Relaxed structures: SnGe2SeTe2

In SnGe2SeTe2, every Ge atom was replaced by Zn, Cd, Hg or Pb. Each began in the structure of SnGe2SeTe2, and the atoms and the lattice relaxed within its symmetry.

SnGe2SeTe2 (P-3m1), unstable to distortion according to a learned potential, relaxed in LDA (VASP):
{"group": "P-3m1", "cell": {"a": 4.153, "c": 10.224}, "sites": [["Ge", "2d", "1/3", "2/3", 0.1435], ["Se", "1a", 0, 0, 0], ["Sn", "1b", 0, 0, 0.5], ["Te", "2d", "1/3", "2/3", 0.6913]]}

SnZn2SeTe2 (P-3m1), unstable to distortion according to a learned potential, relaxed in PBEsol (GPAW):
{"group": "P-3m1", "cell": {"a": 4.038, "c": 9.964}, "sites": [["Se", "1a", 0, 0, 0], ["Sn", "1b", 0, 0, 0.5], ["Te", "2d", "1/3", "2/3", 0.6975], ["Zn", "2d", "1/3", "2/3", 0.1418]]}

SnZn2SeTe2 (P-3m1), unstable to distortion according to a learned potential, relaxed in LDA (VASP):
{"group": "P-3m1", "cell": {"a": 4.01, "c": 9.915}, "sites": [["Se", "1a", 0, 0, 0], ["Sn", "1b", 0, 0, 0.5], ["Te", "2d", "1/3", "2/3", 0.6984], ["Zn", "2d", "1/3", "2/3", 0.1412]]}

SnCd2SeTe2 (P-3m1), unstable to distortion according to a learned potential, relaxed in PBEsol (GPAW):
{"group": "P-3m1", "cell": {"a": 4.215, "c": 10.282}, "sites": [["Cd", "2d", "1/3", "2/3", 0.1473], ["Se", "1a", 0, 0, 0], ["Sn", "1b", 0, 0, 0.5], ["Te", "2d", "1/3", "2/3", 0.6833]]}

SnCd2SeTe2 (P-3m1), unstable to distortion according to a learned potential, relaxed in LDA (VASP):
{"group": "P-3m1", "cell": {"a": 4.191, "c": 10.219}, "sites": [["Cd", "2d", "1/3", "2/3", 0.1468], ["Se", "1a", 0, 0, 0], ["Sn", "1b", 0, 0, 0.5], ["Te", "2d", "1/3", "2/3", 0.6839]]}

SnHg2SeTe2 (P-3m1), unstable to distortion according to a learned potential, relaxed in PBEsol (GPAW):
{"group": "P-3m1", "cell": {"a": 4.229, "c": 10.313}, "sites": [["Hg", "2d", "1/3", "2/3", 0.147], ["Se", "1a", 0, 0, 0], ["Sn", "1b", 0, 0, 0.5], ["Te", "2d", "1/3", "2/3", 0.6757]]}

SnHg2SeTe2 (P-3m1), unstable to distortion according to a learned potential, relaxed in LDA (VASP):
{"group": "P-3m1", "cell": {"a": 4.199, "c": 10.233}, "sites": [["Hg", "2d", "1/3", "2/3", 0.1461], ["Se", "1a", 0, 0, 0], ["Sn", "1b", 0, 0, 0.5], ["Te", "2d", "1/3", "2/3", 0.6767]]}

SnPb2SeTe2 (P-3m1), relaxed in r2SCAN (VASP):
{"group": "P-3m1", "cell": {"a": 4.499, "c": 11.014}, "sites": [["Pb", "2d", "1/3", "2/3", 0.1553], ["Se", "1a", 0, 0, 0], ["Sn", "1b", 0, 0, 0.5], ["Te", "2d", "1/3", "2/3", 0.6665]]}

SnPb2SeTe2 (P-3m1), relaxed in LDA (VASP):
{"group": "P-3m1", "cell": {"a": 4.407, "c": 10.787}, "sites": [["Pb", "2d", "1/3", "2/3", 0.1544], ["Se", "1a", 0, 0, 0], ["Sn", "1b", 0, 0, 0.5], ["Te", "2d", "1/3", "2/3", 0.6669]]}

SnCd2SeTe2 (P-3m1), held on the lattice of SnGe2SeTe2, relaxed in r2SCAN (VASP):
{"group": "P-3m1", "cell": {"a": 4.226, "c": 10.395}, "sites": [["Cd", "2d", "1/3", "2/3", 0.1476], ["Se", "1a", 0, 0, 0], ["Sn", "1b", 0, 0, 0.5], ["Te", "2d", "1/3", "2/3", 0.6826]]}

SnCd2SeTe2 (P-3m1), held on the lattice of SnGe2SeTe2, relaxed in PBEsol (GPAW):
{"group": "P-3m1", "cell": {"a": 4.169, "c": 10.264}, "sites": [["Cd", "2d", "1/3", "2/3", 0.1471], ["Se", "1a", 0, 0, 0], ["Sn", "1b", 0, 0, 0.5], ["Te", "2d", "1/3", "2/3", 0.6833]]}

SnCd2SeTe2 (P-3m1), held on the lattice of SnGe2SeTe2, relaxed in LDA (VASP):
{"group": "P-3m1", "cell": {"a": 4.153, "c": 10.224}, "sites": [["Cd", "2d", "1/3", "2/3", 0.1467], ["Se", "1a", 0, 0, 0], ["Sn", "1b", 0, 0, 0.5], ["Te", "2d", "1/3", "2/3", 0.6838]]}
